Relaxed structures: InGa4AlP6

Biaxial strain was applied to InGa4AlP6 in the (100) plane. Positive strain is tensile. Indices refer to the conventional cell of the ordered crystal (Cm). The atoms and the rest of the lattice relaxed, so that the only stress is the imposed one.

InGa4AlP6 (Cm), +0.5% biaxial strain in the (100) plane, relaxed in PBEsol (VASP):
{"group": "Cm", "cell": {"a": 20.165, "b": 3.904, "c": 6.435, "beta": 90.0}, "sites": [["Al", "2a", 0.3887, 0.5, 0.0017], ["Ga", "2a", 0.0538, 0.5, 0.9983], ["Ga", "2a", 0.2241, 0, 0.9992], ["Ga", "2a", 0.2804, 0.5, 0.5005], ["Ga", "2a", 0.4415, 0, 0.4992], ["In", "2a", 0.1118, 0, 0.4963], ["P", "2a", 0.0487, 0.5, 0.6337], ["P", "2a", 0.1115, 0, 0.1039], ["P", "2a", 0.2291, 0, 0.6305], ["P", "2a", 0.2776, 0.5, 0.1294], ["P", "2a", 0.3893, 0.5, 0.6283], ["P", "2a", 0.4435, 0, 0.1289]]}

InGa4AlP6 (Cm), +1% biaxial strain in the (100) plane, relaxed in PBEsol (VASP):
{"group": "Cm", "cell": {"a": 20.104, "b": 3.924, "c": 6.467, "beta": 90.0}, "sites": [["Al", "2a", 0.3887, 0.5, 0.0015], ["Ga", "2a", 0.0537, 0.5, 0.9979], ["Ga", "2a", 0.2241, 0, 0.999], ["Ga", "2a", 0.2804, 0.5, 0.5004], ["Ga", "2a", 0.4416, 0, 0.4991], ["In", "2a", 0.1117, 0, 0.4958], ["P", "2a", 0.0492, 0.5, 0.634], ["P", "2a", 0.1111, 0, 0.1042], ["P", "2a", 0.2293, 0, 0.6308], ["P", "2a", 0.2773, 0.5, 0.1297], ["P", "2a", 0.3896, 0.5, 0.6285], ["P", "2a", 0.4432, 0, 0.1292]]}

InGa4AlP6 (Cm), +1.5% biaxial strain in the (100) plane, relaxed in PBEsol (VASP):
{"group": "Cm", "cell": {"a": 20.046, "b": 3.943, "c": 6.499, "beta": 90.0}, "sites": [["Al", "2a", 0.3887, 0.5, 0.0013], ["Ga", "2a", 0.0537, 0.5, 0.9976], ["Ga", "2a", 0.224, 0, 0.9987], ["Ga", "2a", 0.2804, 0.5, 0.5003], ["Ga", "2a", 0.4417, 0, 0.499], ["In", "2a", 0.1117, 0, 0.4953], ["P", "2a", 0.0496, 0.5, 0.6342], ["P", "2a", 0.1108, 0, 0.1044], ["P", "2a", 0.2296, 0, 0.631], ["P", "2a", 0.2771, 0.5, 0.13], ["P", "2a", 0.3899, 0.5, 0.6287], ["P", "2a", 0.4429, 0, 0.1294]]}

InGa4AlP6 (Cm), +1.5% biaxial strain in the (100) plane, other dimensions held, relaxed in PBEsol (VASP):
{"group": "Cm", "cell": {"a": 20.227, "b": 3.943, "c": 6.499, "beta": 90.0}, "sites": [["Al", "2a", 0.3887, 0.5, 0.0015], ["Ga", "2a", 0.0538, 0.5, 0.9979], ["Ga", "2a", 0.2241, 0, 0.999], ["Ga", "2a", 0.2804, 0.5, 0.5005], ["Ga", "2a", 0.4417, 0, 0.4993], ["In", "2a", 0.1116, 0, 0.4961], ["P", "2a", 0.0491, 0.5, 0.6338], ["P", "2a", 0.1112, 0, 0.1044], ["P", "2a", 0.2292, 0, 0.6306], ["P", "2a", 0.2774, 0.5, 0.1295], ["P", "2a", 0.3895, 0.5, 0.6284], ["P", "2a", 0.4433, 0, 0.129]]}
